Relaxed structures: Fe5PtNi2

In Fe5PtNi2, every Fe atom was replaced by Al, Mn or Co. Each began in the structure of Fe5PtNi2, and the atoms and the lattice relaxed within its symmetry.

Fe5PtNi2 (I4/mmm), spin-polarized, relaxed in r2SCAN:
{"group": "I4/mmm", "cell": {"a": 3.597, "c": 15.028}, "sites": [["Fe", "2a", 0, 0, 0], ["Fe", "8g", 0, 0.5, 0.1343], ["Ni", "4e", 0, 0, 0.2504], ["Pt", "2b", 0, 0, 0.5]]}

Fe5PtNi2 (I4/mmm), spin-polarized, relaxed in HSE06:
{"group": "I4/mmm", "cell": {"a": 3.621, "c": 15.37}, "sites": [["Fe", "2a", 0, 0, 0], ["Fe", "8g", 0, 0.5, 0.1355], ["Ni", "4e", 0, 0, 0.2502], ["Pt", "2b", 0, 0, 0.5]]}

Fe5PtNi2 (I4/mmm), spin-polarized, relaxed in HSEsol:
{"group": "I4/mmm", "cell": {"a": 3.584, "c": 15.147}, "sites": [["Fe", "2a", 0, 0, 0], ["Fe", "8g", 0, 0.5, 0.1355], ["Ni", "4e", 0, 0, 0.2503], ["Pt", "2b", 0, 0, 0.5]]}

Al5PtNi2 (I4/mmm), relaxed in HSE06:
{"group": "I4/mmm", "cell": {"a": 3.853, "c": 14.301}, "sites": [["Al", "2a", 0, 0, 0], ["Al", "8g", 0, 0.5, 0.1396], ["Ni", "4e", 0, 0, 0.2427], ["Pt", "2b", 0, 0, 0.5]]}

Al5PtNi2 (I4/mmm), relaxed in HSEsol:
{"group": "I4/mmm", "cell": {"a": 3.832, "c": 14.19}, "sites": [["Al", "2a", 0, 0, 0], ["Al", "8g", 0, 0.5, 0.14], ["Ni", "4e", 0, 0, 0.2429], ["Pt", "2b", 0, 0, 0.5]]}

Co5PtNi2 (I4/mmm), spin-polarized, relaxed in r2SCAN:
{"group": "I4/mmm", "cell": {"a": 3.553, "c": 14.445}, "sites": [["Co", "2a", 0, 0, 0], ["Co", "8g", 0, 0.5, 0.1293], ["Ni", "4e", 0, 0, 0.2489], ["Pt", "2b", 0, 0, 0.5]]}

Co5PtNi2 (I4/mmm), spin-polarized, relaxed in HSE06 (doubtful: the run may have ended in a false, metastable or unconverged electronic or spin state):
{"group": "I4/mmm", "cell": {"a": 3.68, "c": 14.493}, "sites": [["Co", "2a", 0, 0, 0], ["Co", "8g", 0, 0.5, 0.131], ["Ni", "4e", 0, 0, 0.2495], ["Pt", "2b", 0, 0, 0.5]]}

Co5PtNi2 (I4/mmm), spin-polarized, relaxed in HSEsol (doubtful: the run may have ended in a false, metastable or unconverged electronic or spin state):
{"group": "I4/mmm", "cell": {"a": 3.577, "c": 14.281}, "sites": [["Co", "2a", 0, 0, 0], ["Co", "8g", 0, 0.5, 0.13], ["Ni", "4e", 0, 0, 0.2453], ["Pt", "2b", 0, 0, 0.5]]}

Al5PtNi2 (I4/mmm), held on the lattice of Fe5PtNi2, relaxed in PBEsol:
{"group": "I4/mmm", "cell": {"a": 3.567, "c": 14.622}, "sites": [["Al", "2a", 0, 0, 0], ["Al", "8g", 0, 0.5, 0.1383], ["Ni", "4e", 0, 0, 0.2447], ["Pt", "2b", 0, 0, 0.5]]}

Al5PtNi2 (I4/mmm), held on the lattice of Fe5PtNi2, relaxed in r2SCAN:
{"group": "I4/mmm", "cell": {"a": 3.597, "c": 15.027}, "sites": [["Al", "2a", 0, 0, 0], ["Al", "8g", 0, 0.5, 0.1386], ["Ni", "4e", 0, 0, 0.2445], ["Pt", "2b", 0, 0, 0.5]]}

Al5PtNi2 (I4/mmm), held on the lattice of Fe5PtNi2, relaxed in HSE06:
{"group": "I4/mmm", "cell": {"a": 3.621, "c": 15.368}, "sites": [["Al", "2a", 0, 0, 0], ["Al", "8g", 0, 0.5, 0.1394], ["Ni", "4e", 0, 0, 0.2421], ["Pt", "2b", 0, 0, 0.5]]}

Al5PtNi2 (I4/mmm), held on the lattice of Fe5PtNi2, relaxed in HSEsol:
{"group": "I4/mmm", "cell": {"a": 3.584, "c": 15.146}, "sites": [["Al", "2a", 0, 0, 0], ["Al", "8g", 0, 0.5, 0.1394], ["Ni", "4e", 0, 0, 0.2427], ["Pt", "2b", 0, 0, 0.5]]}
